Relaxed structures: CuCd2GaTe4

In CuCd2GaTe4, every Ga atom was replaced by Al or Sc. Each began in the structure of CuCd2GaTe4, and the atoms and the lattice relaxed within its symmetry.

CuCd2GaTe4 (I-42m), relaxed in LDA (VASP):
{"group": "I-42m", "cell": {"a": 6.142, "c": 12.495}, "sites": [["Cd", "4d", 0, 0.5, 0.25], ["Cu", "2a", 0, 0, 0], ["Ga", "2b", 0, 0, 0.5], ["Te", "8i", 0.2438, 0.2438, 0.8872]]}

CuCd2GaTe4 (I-42m), relaxed in GAM (VASP):
{"group": "I-42m", "cell": {"a": 6.488, "c": 13.058}, "sites": [["Cd", "4d", 0, 0.5, 0.25], ["Cu", "2a", 0, 0, 0], ["Ga", "2b", 0, 0, 0.5], ["Te", "8i", 0.2496, 0.2496, 0.887]]}

CuCd2GaTe4 (I-42m), relaxed in HSE03 (VASP):
{"group": "I-42m", "cell": {"a": 6.296, "c": 12.721}, "sites": [["Cd", "4d", 0, 0.5, 0.25], ["Cu", "2a", 0, 0, 0], ["Ga", "2b", 0, 0, 0.5], ["Te", "8i", 0.2486, 0.2486, 0.8871]]}

CuCd2AlTe4 (I-42m), relaxed in HSE06 (VASP):
{"group": "I-42m", "cell": {"a": 6.294, "c": 12.657}, "sites": [["Al", "2b", 0, 0, 0.5], ["Cd", "4d", 0, 0.5, 0.25], ["Cu", "2a", 0, 0, 0], ["Te", "8i", 0.25, 0.25, 0.3875]]}

CuCd2AlTe4 (I-42m), relaxed in LDA (VASP):
{"group": "I-42m", "cell": {"a": 6.158, "c": 12.459}, "sites": [["Al", "2b", 0, 0, 0.5], ["Cd", "4d", 0, 0.5, 0.25], ["Cu", "2a", 0, 0, 0], ["Te", "8i", 0.2441, 0.2441, 0.8874]]}

CuCd2AlTe4 (I-42m), relaxed in GAM (VASP):
{"group": "I-42m", "cell": {"a": 6.479, "c": 12.972}, "sites": [["Al", "2b", 0, 0, 0.5], ["Cd", "4d", 0, 0.5, 0.25], ["Cu", "2a", 0, 0, 0], ["Te", "8i", 0.2471, 0.2471, 0.3883]]}

CuCd2ScTe4 (I-42m), relaxed in PBEsol (GPAW):
{"group": "I-42m", "cell": {"a": 6.342, "c": 12.536}, "sites": [["Cd", "4d", 0, 0.5, 0.25], ["Cu", "2a", 0, 0, 0], ["Sc", "2b", 0, 0, 0.5], ["Te", "8i", 0.2355, 0.2355, 0.8839]]}

CuCd2ScTe4 (I-42m), relaxed in r2SCAN (VASP):
{"group": "I-42m", "cell": {"a": 6.411, "c": 12.752}, "sites": [["Cd", "4d", 0, 0.5, 0.25], ["Cu", "2a", 0, 0, 0], ["Sc", "2b", 0, 0, 0.5], ["Te", "8i", 0.2365, 0.2365, 0.884]]}

CuCd2ScTe4 (I-42m), relaxed in LDA (VASP):
{"group": "I-42m", "cell": {"a": 6.298, "c": 12.411}, "sites": [["Cd", "4d", 0, 0.5, 0.25], ["Cu", "2a", 0, 0, 0], ["Sc", "2b", 0, 0, 0.5], ["Te", "8i", 0.235, 0.235, 0.8843]]}

CuCd2ScTe4 (I-42m), relaxed in GAM (VASP):
{"group": "I-42m", "cell": {"a": 6.593, "c": 13.143}, "sites": [["Cd", "4d", 0, 0.5, 0.25], ["Cu", "2a", 0, 0, 0], ["Sc", "2b", 0, 0, 0.5], ["Te", "8i", 0.2428, 0.2428, 0.8847]]}

CuCd2ScTe4 (I-42m), relaxed in HSE03 (VASP):
{"group": "I-42m", "cell": {"a": 6.43, "c": 12.801}, "sites": [["Cd", "4d", 0, 0.5, 0.25], ["Cu", "2a", 0, 0, 0], ["Sc", "2b", 0, 0, 0.5], ["Te", "8i", 0.2386, 0.2386, 0.8834]]}

CuCd2ScTe4 (I-42m), held on the lattice of CuCd2GaTe4, relaxed in HSE06 (VASP):
{"group": "I-42m", "cell": {"a": 6.286, "c": 12.698}, "sites": [["Cd", "4d", 0, 0.5, 0.25], ["Cu", "2a", 0, 0, 0], ["Sc", "2b", 0, 0, 0.5], ["Te", "8i", 0.2372, 0.2372, 0.8831]]}

CuCd2ScTe4 (I-42m), held on the lattice of CuCd2GaTe4, relaxed in PBEsol (GPAW):
{"group": "I-42m", "cell": {"a": 6.193, "c": 12.583}, "sites": [["Cd", "4d", 0, 0.5, 0.25], ["Cu", "2a", 0, 0, 0], ["Sc", "2b", 0, 0, 0.5], ["Te", "8i", 0.2348, 0.2348, 0.8833]]}

CuCd2ScTe4 (I-42m), held on the lattice of CuCd2GaTe4, relaxed in r2SCAN (VASP):
{"group": "I-42m", "cell": {"a": 6.26, "c": 12.724}, "sites": [["Cd", "4d", 0, 0.5, 0.25], ["Cu", "2a", 0, 0, 0], ["Sc", "2b", 0, 0, 0.5], ["Te", "8i", 0.2354, 0.2354, 0.8836]]}

CuCd2ScTe4 (I-42m), held on the lattice of CuCd2GaTe4, relaxed in LDA (VASP):
{"group": "I-42m", "cell": {"a": 6.142, "c": 12.495}, "sites": [["Cd", "4d", 0, 0.5, 0.25], ["Cu", "2a", 0, 0, 0], ["Sc", "2b", 0, 0, 0.5], ["Te", "8i", 0.2344, 0.2344, 0.8837]]}

CuCd2ScTe4 (I-42m), held on the lattice of CuCd2GaTe4, relaxed in GAM (VASP):
{"group": "I-42m", "cell": {"a": 6.488, "c": 13.059}, "sites": [["Cd", "4d", 0, 0.5, 0.25], ["Cu", "2a", 0, 0, 0], ["Sc", "2b", 0, 0, 0.5], ["Te", "8i", 0.2414, 0.2414, 0.8845]]}
